Monoclinic Nb2TiMoS8 from first principles

This crystal was derived from NbWO4 (Pmn21; itself made from NbO2 by substitution) by replacing W by Ti, then replacing O by S, then replacing 50% of the Ti by Mo in an ordered pattern.

r2SCAN: meta-GGA DFT (VASP), gave the structure
PBEsol: plane-wave DFT (VASP), relaxed for itself
PET-MAD-S 1.6: machine-learned potential, relaxed for itself

Computing times, on virtual CPUs of a shared server
Method | k-points | One run
r2SCAN (VASP) | 10×3×5 | not given
r2SCAN (GPAW) | 10×3×5 | 4.6 min on 8 CPUs
PBEsol (VASP) | 10×3×5 | not given
TPSS (Quantum ESPRESSO) | 10×3×5 | not given
PET-MAD-S 1.6 | n/a | under 1 s on 1 CPU
One run is the wall time to compute the 12-atom cell from scratch, at fixed geometry with those k-points, plus any analysis of its bands, orbitals and charges, which differs between methods.

A machine-learned potential finds that this structure, once disturbed, distorts and gains at least 14 meV per atom. The density of states is a broadened average over interpolated bands, and can be 20% or more from the value at the Fermi level itself. The formation energy's elemental references include the S8 molecule.

The crystal is monoclinic (Pm). Its primitive cell in POSCAR format:
Nb2TiMoS8
1.0
3.3408 0 0
0 -0.0575 -11.1442
0 6.1571 0.0325
S Nb Mo Ti
8 2 1 1
Direct
0 0.2557 0.3394
0.5 0.2523 0.8453
0 0.9987 0.6642
0.5 0 0.1683
0 0.7455 0.3285
0.5 0.7465 0.8185
0 0.4981 0.6613
0.5 0.5017 0.1605
0.5 0.1295 0.5058
0 0.8687 0.0071
0.5 0.6225 0.5035
0 0.3809 0.9977

At 0 K, PET-MAD-S 1.6 finds it unstable, with imaginary vibration in a supercell of 24 atoms (down to 230i cm⁻¹).

Method | Formation energy (eV/atom) | Volume per atom (Å³) | Bulk modulus (GPa) | Density of states within 0.4 eV of E_F (states/eV per atom)
r2SCAN | −1.023 | 19.10 | n/a | 0.55
PBEsol | −0.934 | 18.01 | n/a | 0.57
PET-MAD-S 1.6 | −1.055 | 19.06 | 76 | n/a

It has no band gap in r2SCAN, and the states at the Fermi level are mainly Mo d and Nb d. The tight-binding model GFN1-xTB disagrees on the density of states within 0.4 eV of E_F, giving 1.11 states/eV per atom.